Relaxed structures: BeCdGeO4

In BeCdGeO4, a fraction x of the O atoms was replaced by S. Every composition used one cell of 7 atoms with 4 of these sites, and the atoms and the lattice relaxed.

BeCdGeO4 (I-4), relaxed in r2SCAN (our DFT code):
{"group": "I-4", "cell": {"a": 4.81, "c": 7.259}, "sites": [["Be", "2d", 0, 0.5, 0.75], ["Cd", "2a", 0, 0, 0], ["Ge", "2b", 0, 0, 0.5], ["O", "8g", 0.1586, 0.2611, 0.6321]]}

BeCdGeO4 (I-4), relaxed in LDA (VASP):
{"group": "I-4", "cell": {"a": 4.789, "c": 7.185}, "sites": [["Be", "2d", 0, 0.5, 0.75], ["Cd", "2a", 0, 0, 0], ["Ge", "2b", 0, 0, 0.5], ["O", "8g", 0.1644, 0.2638, 0.6344]]}

BeCdGeO4 (I-4), relaxed in MS0 (VASP):
{"group": "I-4", "cell": {"a": 4.824, "c": 7.284}, "sites": [["Be", "2d", 0, 0.5, 0.75], ["Cd", "2a", 0, 0, 0], ["Ge", "2b", 0, 0, 0.5], ["O", "8g", 0.1556, 0.262, 0.6312]]}

BeCdGeO4 (I-4), relaxed in SCAN0 (VASP):
{"group": "I-4", "cell": {"a": 4.789, "c": 7.216}, "sites": [["Be", "2d", 0, 0.5, 0.75], ["Cd", "2a", 0, 0, 0], ["Ge", "2b", 0, 0, 0.5], ["O", "8g", 0.1569, 0.2615, 0.6313]]}

BeCdGeSO3 (P1), relaxed in PBEsol (our DFT code):
7
Lattice="-2.9495 2.2871 4.1439 2.3914 -2.452 3.8847 2.8822 2.3859 -4.2523" pbc="T T T"
Cd 2.914 2.236 -3.983
O 1.203 3.157 -1.08
Ge 2.522 2.352 -0.216
O 1.817 1.128 0.849
Be 2.693 0.073 1.67
S 1.009 -1.099 2.668
O 0.472 1.211 4.977

BeCdGeSO3 (P1), relaxed in SCAN0 (VASP):
7
Lattice="-3.012 2.2557 4.158 2.3694 -2.4568 3.8673 2.9421 2.3893 -4.2875" pbc="T T T"
O 1.214 3.115 -1.084
Ge 2.53 2.329 -0.244
Cd -0.051 4.479 0.138
O 1.853 1.11 0.801
Be 2.731 0.085 1.611
S 0.966 -1.077 2.691
O 0.402 1.184 4.953

BeCdGeSO3 (P1), relaxed in HSE06 (VASP):
7
Lattice="-3.0127 2.2848 4.1774 2.3837 -2.4712 3.886 2.951 2.412 -4.2972" pbc="T T T"
O 1.221 3.144 -1.085
Ge 2.544 2.363 -0.233
Cd -0.037 4.53 0.151
O 1.867 1.129 0.812
Be 2.736 0.085 1.63
S 0.988 -1.066 2.705
O 0.409 1.206 4.978

BeCdGeS2O2 (C2), relaxed in PBEsol (our DFT code):
{"group": "C2", "cell": {"a": 7.159, "b": 8.36, "c": 4.75, "beta": 129.45}, "sites": [["Be", "2b", 0, 0.2814, 0.5], ["Cd", "2a", 0, 0.9396, 0], ["Ge", "2a", 0, 0.4924, 0], ["O", "4c", 0.148, 0.3719, 0.8843], ["S", "4c", 0.2418, 0.6464, 0.4821]]}

BeCdGeS2O2 (C2), relaxed in LDA (VASP):
{"group": "C2", "cell": {"a": 7.096, "b": 8.311, "c": 4.703, "beta": 129.39}, "sites": [["Be", "2b", 0, 0.2803, 0.5], ["Cd", "2a", 0, 0.9375, 0], ["Ge", "2a", 0, 0.4948, 0], ["O", "4c", 0.1503, 0.3706, 0.8849], ["S", "4c", 0.2422, 0.6481, 0.4882]]}

BeCdGeS2O2 (C2), relaxed in MS0 (VASP):
{"group": "C2", "cell": {"a": 7.225, "b": 8.415, "c": 4.795, "beta": 129.44}, "sites": [["Be", "2b", 0, 0.2826, 0.5], ["Cd", "2a", 0, 0.9422, 0], ["Ge", "2a", 0, 0.4898, 0], ["O", "4c", 0.142, 0.3741, 0.8766], ["S", "4c", 0.2427, 0.6437, 0.4721]]}

BeCdGeS2O2 (C2), relaxed in SCAN0 (VASP):
{"group": "C2", "cell": {"a": 7.16, "b": 8.392, "c": 4.732, "beta": 129.26}, "sites": [["Be", "2b", 0, 0.2841, 0.5], ["Cd", "2a", 0, 0.9378, 0], ["Ge", "2a", 0, 0.492, 0], ["O", "4c", 0.143, 0.3749, 0.8783], ["S", "4c", 0.2429, 0.6432, 0.4768]]}

BeCdGeS2O2 (C2), relaxed in HSE06 (VASP):
{"group": "C2", "cell": {"a": 7.209, "b": 8.442, "c": 4.781, "beta": 129.39}, "sites": [["Be", "2b", 0, 0.2838, 0.5], ["Cd", "2a", 0, 0.9407, 0], ["Ge", "2a", 0, 0.4909, 0], ["O", "4c", 0.1422, 0.3744, 0.8774], ["S", "4c", 0.2436, 0.6428, 0.4744]]}

BeCdGeS3O (P1), relaxed in PBEsol (our DFT code):
7
Lattice="-2.8602 2.784 4.6656 2.7148 -2.5356 4.4045 2.7388 2.4148 -4.4989" pbc="T T T"
S 1.324 3.721 -1.177
Ge 2.61 2.432 0.093
Cd 0.078 0.03 0.153
O 1.807 1.155 1.073
Be 2.549 0.188 2.072
S 1.246 -1.043 3.191
S 0.93 1.383 5.994

BeCdGeS3O (P1), relaxed in SCAN0 (VASP):
7
Lattice="-2.877 2.7996 4.6559 2.7307 -2.5303 4.3836 2.7642 2.419 -4.4782" pbc="T T T"
S 1.317 3.688 -1.131
Ge 2.641 2.447 0.098
Cd 0.093 0.044 0.172
O 1.86 1.168 1.051
Be 2.565 0.199 2.052
S 1.25 -1.008 3.196
S 0.911 1.405 5.938

BeCdGeS3O (P1), relaxed in HSE06 (VASP):
7
Lattice="-2.8936 2.8249 4.6995 2.7386 -2.5393 4.4114 2.7782 2.425 -4.5118" pbc="T T T"
S 1.319 3.706 -1.138
Ge 2.65 2.462 0.105
Cd 0.09 0.035 0.157
O 1.869 1.172 1.059
Be 2.577 0.199 2.068
S 1.257 -0.996 3.225
S 0.905 1.425 5.994

BeCdGeS4 (I-4), relaxed in PBEsol (our DFT code):
{"group": "I-4", "cell": {"a": 5.441, "c": 9.623}, "sites": [["Be", "2d", 0, 0.5, 0.75], ["Cd", "2a", 0, 0, 0], ["Ge", "2b", 0, 0, 0.5], ["S", "8g", 0.2158, 0.2388, 0.6444]]}

BeCdGeS4 (I-4), relaxed in LDA (VASP):
{"group": "I-4", "cell": {"a": 5.384, "c": 9.581}, "sites": [["Be", "2d", 0, 0.5, 0.75], ["Cd", "2a", 0, 0, 0], ["Ge", "2b", 0, 0, 0.5], ["S", "8g", 0.2192, 0.2382, 0.6459]]}

BeCdGeS4 (I-4), relaxed in SCAN0 (VASP):
{"group": "I-4", "cell": {"a": 5.486, "c": 9.61}, "sites": [["Be", "2d", 0, 0.5, 0.75], ["Cd", "2a", 0, 0, 0], ["Ge", "2b", 0, 0, 0.5], ["S", "8g", 0.2087, 0.2404, 0.641]]}

BeCdGeS4 (I-4), relaxed in HSE06 (VASP):
{"group": "I-4", "cell": {"a": 5.518, "c": 9.663}, "sites": [["Be", "2d", 0, 0.5, 0.75], ["Cd", "2a", 0, 0, 0], ["Ge", "2b", 0, 0, 0.5], ["S", "8g", 0.2076, 0.2415, 0.6411]]}
